Relaxed structures: HfC

Biaxial strain was applied to HfC in the (001) plane. Positive strain is tensile. The atoms and the rest of the lattice relaxed, so that the only stress is the imposed one.

HfC (Fm-3m), +2% biaxial strain in the (001) plane, relaxed in PBEsol (VASP):
{"group": "I4/mmm", "cell": {"a": 3.321, "c": 4.57}, "sites": [["C", "2b", 0, 0, 0.5], ["Hf", "2a", 0, 0, 0]]}
